Computed properties of Mn2Ni3 (Immm)

Mn2Ni3 was modelled from Mn2Fe3 (Immm; itself made from Fe by substitution) by replacing Fe by Ni.

The geometry is from PBE (420 eV cutoff) under symmetry constraints. Values from the machine-learned potential MACE-MPA-0 follow a separate relaxation.

Computing times, on virtual CPUs of a shared Intel Xeon (Granite Rapids) server
Method | k-points | One run
PBE | 15×15×15 | 1.8 min on 8 CPUs
MACE-MPA-0 | n/a | under 1 s on 1 CPU
One run is the wall time to compute the 5-atom cell from scratch, at fixed geometry with those k-points, plus any analysis of its bands, orbitals and charges, which differs between methods.

The density of states is a broadened average over interpolated bands, and can be 20% or more from the value at the Fermi level itself. The formation energy's elemental references include antiferromagnetic fcc Mn. Bulk Mn2Ni3 was computed with parallel spins. At its relaxed geometry under PBE, the lower of two antiparallel starts ends about 20 meV per magnetic atom lower, so the moment, gap and stability given are not the ground state's.

{"space_group": "Immm (No. 71)", "abc_angstrom": [2.712, 3.288, 13.366], "angles": [90, 90, 90], "sites": [["Mn", "4i", 0, 0, 0.1045], ["Ni", "4i", 0, 0, 0.3005], ["Ni", "2c", 0, 0, 0.5]]}

Formation energy (eV/atom): PBE gives −0.022, MACE-MPA-0 gives −0.042
Spin moment per atom (μB): PBE gives 1.68
Volume per atom (Å³): PBE gives 11.92, MACE-MPA-0 gives 11.81
Bulk modulus (GPa): MACE-MPA-0 gives 129
Density of states at E_F (states/eV per atom): PBE gives 1.02

It has no band gap in PBE, and the states at the Fermi level are mainly Ni d and Mn d. The force field MEAM has no result, as it relaxes the crystal to another structure.

At 0 K, MACE-MPA-0 finds no imaginary vibration in a supercell of 40 atoms.